Relaxed structures: Sn2S3Te

The amount of Cl in Sn2S3Te was varied, by putting it in place of one S atom (site 2 of 2) in cells of 24 and 12 atoms. In each cell the atoms and the lattice relaxed.

Sn2S3Te (Ima2), relaxed in TPSS (VASP):
{"group": "Ima2", "cell": {"a": 7.856, "b": 10.723, "c": 7.52}, "sites": [["S", "4b", 0.25, 0.0077, 0.5055], ["S", "8c", 0.019, 0.2432, 0.7422], ["Sn", "4a", 0, 0, 0.7411], ["Sn", "4b", 0.25, 0.249, 0.9956], ["Te", "4b", 0.25, 0.5211, 0.5235]]}

Sn2S3Te (Ima2), relaxed in PBEsol (SIESTA):
{"group": "Ima2", "cell": {"a": 7.756, "b": 10.603, "c": 7.449}, "sites": [["S", "4b", 0.25, 0.0049, 0.4999], ["S", "8c", 0.0136, 0.2462, 0.7426], ["Sn", "4a", 0, 0, 0.74], ["Sn", "4b", 0.25, 0.2482, 0.996], ["Te", "4b", 0.25, 0.5251, 0.5289]]}

Cl substituting for S (site 2 of 2) in Sn2S3Te (Ima2), 8.33% Cl, relaxed in PBE (GPAW):
24
Lattice="-0.0384 -0.019 7.618 -7.9048 -0.0453 0.0401 -0.062 -10.7973 0.0272" pbc="T T T"
Sn -5.973 -2.749 0.072
Cl -3.902 -8.077 1.933
S -0.242 -8.165 1.98
S -4.142 -2.757 2.013
S -7.797 -2.672 2.01
Sn -3.981 -0.211 2.007
Sn -7.905 -0.057 2.023
Te -6.007 -5.66 3.694
Te -2.06 -5.194 3.664
S -2.104 -10.654 3.789
S -5.96 -0.145 3.822
Sn -1.958 -8.07 3.925
Sn -5.998 -2.761 3.901
S -3.835 -8.061 5.783
S -0.123 -8.057 5.758
Sn -7.956 -5.417 5.833
Sn -4.027 -5.428 5.822
S -7.835 -2.799 5.826
S -4.178 -2.808 5.829
Te -6.033 -10.628 7.542
Te -2.02 -0.222 7.474
Sn -1.932 -8.122 7.557
S -2.016 -5.534 7.596
S -5.998 -5.377 7.62

Cl substituting for S (site 2 of 2) in Sn2S3Te (Ima2), 8.33% Cl, relaxed in TPSS (VASP):
24
Lattice="-0.036 -0.0162 7.5886 -7.8637 -0.0463 0.0377 -0.0636 -10.7042 0.0234" pbc="T T T"
Sn -5.945 -2.717 0.075
Cl -3.866 -8.003 1.91
S -0.236 -8.081 1.969
S -7.762 -2.661 2.004
S -4.12 -2.746 2.001
Sn -3.959 -0.203 1.988
Sn -7.863 -0.056 2.019
Te -2.054 -5.127 3.644
Te -5.974 -5.625 3.668
S -2.091 -10.569 3.772
S -5.932 -0.137 3.81
Sn -1.948 -7.99 3.913
Sn -5.965 -2.742 3.89
S -0.117 -8 5.734
S -3.821 -8.005 5.76
Sn -7.916 -5.372 5.806
Sn -4.008 -5.382 5.8
S -7.797 -2.761 5.799
S -4.152 -2.769 5.804
Te -1.997 -0.236 7.433
Te -6.009 -10.514 7.498
Sn -1.923 -8.062 7.533
S -2.012 -5.483 7.571
S -5.966 -5.336 7.591

Cl substituting for S (site 2 of 2) in Sn2S3Te (Ima2), 8.33% Cl, relaxed in PBEsol (SIESTA):
24
Lattice="-0.0289 -0.016 7.5116 -7.7814 -0.0286 0.0303 -0.0397 -10.5542 0.0233" pbc="T T T"
S -1.958 -5.362 0.022
S -5.874 -5.263 0.04
Sn -5.877 -2.654 0.068
Cl -3.865 -7.878 1.896
S -0.177 -7.927 1.938
Sn -7.805 -10.581 2.016
S -4.029 -2.725 1.969
S -7.707 -2.634 1.982
Sn -3.898 -0.175 1.964
Te -5.906 -5.574 3.599
Te -2.024 -5.006 3.575
S -2.033 -10.456 3.768
Sn -5.881 -2.689 3.841
S -5.838 -0.072 3.797
Sn -1.915 -7.871 3.862
S -3.808 -7.931 5.692
S -0.062 -7.917 5.667
Sn -3.961 -5.306 5.746
Sn -0.049 -5.248 5.716
S -7.738 -2.664 5.729
S -4.054 -2.691 5.742
Te -1.958 -0.294 7.324
Te -5.893 -10.303 7.382
Sn -1.89 -7.967 7.449

Cl substituting for S (site 2 of 2) in Sn2S3Te (Ima2), 16.7% Cl, relaxed in PBE (GPAW):
12
Lattice="-0.0773 -0.0309 7.6665 4.0462 5.5074 -3.8959 -3.9029 5.3711 3.8515" pbc="T T T"
Sn 4.017 5.492 -1.888
S 2.021 5.628 -0.072
S 0.254 8.226 1.912
S -0.179 2.64 1.985
Te 1.97 5.271 3.627
Te -2.004 5.61 3.67
Sn -1.91 2.706 3.934
Cl 0.098 8.173 5.726
S -0.063 2.693 5.79
Sn 0.001 5.306 5.803
Sn -1.898 2.655 7.599
S -1.982 5.244 7.668

Cl substituting for S (site 2 of 2) in Sn2S3Te (Ima2), 16.7% Cl, relaxed in TPSS (VASP):
12
Lattice="-0.0699 -0.0356 7.6284 4.0446 5.5002 -3.8761 -3.8814 5.3449 3.8254" pbc="T T T"
Sn 4.01 5.478 -1.867
S 2.035 5.636 -0.056
S 0.285 8.183 1.893
S -0.178 2.636 1.971
Te 1.983 5.262 3.597
Te -2.003 5.577 3.629
Sn -1.891 2.702 3.917
Cl 0.152 8.159 5.671
S -0.056 2.679 5.753
Sn 0.007 5.299 5.772
Sn -1.881 2.629 7.564
S -1.985 5.194 7.648

Cl substituting for S (site 2 of 2) in Sn2S3Te (Ima2), 16.7% Cl, relaxed in PBEsol (SIESTA):
12
Lattice="-0.0563 -0.0239 7.5301 3.9315 5.3721 -3.8123 -3.858 5.2935 3.7773" pbc="T T T"
Sn 3.908 5.36 -1.833
S 1.932 5.466 -0.02
S -0.127 2.634 1.943
S 0.137 8.023 1.891
Te 1.912 5.088 3.528
Te -1.969 5.594 3.559
Sn -1.887 2.689 3.86
Cl 0.022 8.038 5.62
S -0.021 2.616 5.684
Sn -0.017 5.215 5.71
Sn -1.876 2.596 7.474
S -1.947 5.2 7.573
